Relaxed structures: Ti2N2O

A uniaxial stress strained Ti2N2O along [100]. Positive strain is tensile. Indices refer to the conventional cell of the ordered crystal (Cmc21). The atoms and the rest of the lattice relaxed, so that the only stress is the imposed one.

Ti2N2O (Cmc21), -1.5% uniaxial strain along [100], relaxed in PBE (VASP):
{"group": "Cmc2_1", "cell": {"a": 9.942, "b": 6.098, "c": 5.494}, "sites": [["N", "8b", 0.2284, 0.1113, 0.6055], ["O", "4a", 0, 0.1916, 0.2401], ["Ti", "8b", 0.1806, 0.1527, 0.2708]]}

Ti2N2O (Cmc21), -3% uniaxial strain along [100], relaxed in PBE (VASP):
{"group": "Cmc2_1", "cell": {"a": 9.79, "b": 6.148, "c": 5.52}, "sites": [["N", "8b", 0.2297, 0.112, 0.6053], ["O", "4a", 0, 0.1881, 0.2405], ["Ti", "8b", 0.1827, 0.1501, 0.2708]]}

Ti2N2O (Cmc21), -4.5% uniaxial strain along [100], relaxed in PBE (VASP):
{"group": "Cmc2_1", "cell": {"a": 9.639, "b": 6.2, "c": 5.545}, "sites": [["N", "8b", 0.232, 0.1126, 0.6045], ["O", "4a", 0, 0.1821, 0.2424], ["Ti", "8b", 0.1853, 0.1472, 0.2706]]}

Ti2N2O (Cmc21), -4.5% uniaxial strain along [100], other dimensions held, relaxed in PBE (VASP):
{"group": "Cmc2_1", "cell": {"a": 9.639, "b": 6.053, "c": 5.465}, "sites": [["N", "8b", 0.2176, 0.116, 0.6123], ["O", "4a", 0, 0.2238, 0.2232], ["Ti", "8b", 0.18, 0.1555, 0.2724]]}
